Relaxed structures: Li2BaGeS3Se

In Li2BaGeS3Se, every Ba atom was replaced by Sr or Pb. Each began in the structure of Li2BaGeS3Se, and the atoms and the lattice relaxed within its symmetry.

Li2BaGeS3Se (Cm), relaxed in PBEsol (GPAW):
{"group": "Cm", "cell": {"a": 8.075, "b": 9.411, "c": 6.249, "beta": 129.76}, "sites": [["Ba", "2a", 0.0028, 0.5, 0.4927], ["Ge", "2a", 0.0194, 0, 0.5157], ["Li", "4b", 0.4969, 0.2583, 0.0021], ["S", "2a", 0.0412, 0, 0.8904], ["S", "4b", 0.1758, 0.1933, 0.5088], ["Se", "2a", 0.1537, 0.5, 0.1102]]}

Li2BaGeS3Se (Cm), relaxed in r2SCAN (VASP):
{"group": "Cm", "cell": {"a": 8.221, "b": 9.436, "c": 6.291, "beta": 130.05}, "sites": [["Ba", "2a", 0.0021, 0.5, 0.4926], ["Ge", "2a", 0.0195, 0, 0.5161], ["Li", "4b", 0.4975, 0.2589, 0.0005], ["S", "2a", 0.0426, 0, 0.8881], ["S", "4b", 0.1725, 0.1917, 0.5093], ["Se", "2a", 0.1583, 0.5, 0.1145]]}

Li2SrGeS3Se (Cm), relaxed in PBEsol (GPAW):
{"group": "Cm", "cell": {"a": 7.746, "b": 9.269, "c": 6.1, "beta": 128.93}, "sites": [["Ge", "2a", 0.0203, 0, 0.5155], ["Li", "4b", 0.4926, 0.2583, 0.0022], ["S", "2a", 0.0445, 0, 0.8993], ["S", "4b", 0.181, 0.197, 0.5073], ["Se", "2a", 0.1466, 0.5, 0.1032], ["Sr", "2a", 0.0039, 0.5, 0.4938]]}

Li2SrGeS3Se (Cm), relaxed in r2SCAN (VASP):
{"group": "Cm", "cell": {"a": 7.918, "b": 9.299, "c": 6.14, "beta": 129.43}, "sites": [["Ge", "2a", 0.0195, 0, 0.5155], ["Li", "4b", 0.4968, 0.2578, 0.002], ["S", "2a", 0.0455, 0, 0.8969], ["S", "4b", 0.1756, 0.1956, 0.5075], ["Se", "2a", 0.1504, 0.5, 0.1065], ["Sr", "2a", 0.0022, 0.5, 0.4929]]}

Li2PbGeS3Se (Cm), relaxed in PBEsol (GPAW):
{"group": "Cm", "cell": {"a": 7.751, "b": 9.209, "c": 6.073, "beta": 128.93}, "sites": [["Ge", "2a", 0.0227, 0, 0.5183], ["Li", "4b", 0.4885, 0.259, 0.0014], ["Pb", "2a", 0.4949, 0, 0.4797], ["S", "2a", 0.0561, 0, 0.9108], ["S", "4b", 0.1819, 0.1983, 0.5069], ["Se", "2a", 0.1478, 0.5, 0.1055]]}

Li2SrGeS3Se (Cm), held on the lattice of Li2BaGeS3Se, relaxed in HSE06 (VASP):
{"group": "Cm", "cell": {"a": 8.246, "b": 9.416, "c": 6.287, "beta": 130.24}, "sites": [["Ge", "2a", 0.0198, 0, 0.5161], ["Li", "4b", 0.4979, 0.2585, 0.0003], ["S", "2a", 0.0491, 0, 0.8938], ["S", "4b", 0.1712, 0.1928, 0.5071], ["Se", "2a", 0.1558, 0.5, 0.1146], ["Sr", "2a", 0.4994, 0, 0.4915]]}

Li2SrGeS3Se (Cm), held on the lattice of Li2BaGeS3Se, relaxed in PBEsol (GPAW):
{"group": "Cm", "cell": {"a": 8.075, "b": 9.411, "c": 6.249, "beta": 129.76}, "sites": [["Ge", "2a", 0.0197, 0, 0.5155], ["Li", "4b", 0.4962, 0.2586, 0.0013], ["S", "2a", 0.0467, 0, 0.8958], ["S", "4b", 0.1759, 0.1943, 0.5069], ["Se", "2a", 0.1508, 0.5, 0.1103], ["Sr", "2a", 0.0009, 0.5, 0.4928]]}

Li2SrGeS3Se (Cm), held on the lattice of Li2BaGeS3Se, relaxed in r2SCAN (VASP):
{"group": "Cm", "cell": {"a": 8.219, "b": 9.441, "c": 6.29, "beta": 130.08}, "sites": [["Ge", "2a", 0.0199, 0, 0.516], ["Li", "4b", 0.4966, 0.2591, 0.9998], ["S", "2a", 0.0492, 0, 0.8945], ["S", "4b", 0.172, 0.1931, 0.5072], ["Se", "2a", 0.1555, 0.5, 0.1135], ["Sr", "2a", 0.0008, 0.5, 0.4928]]}
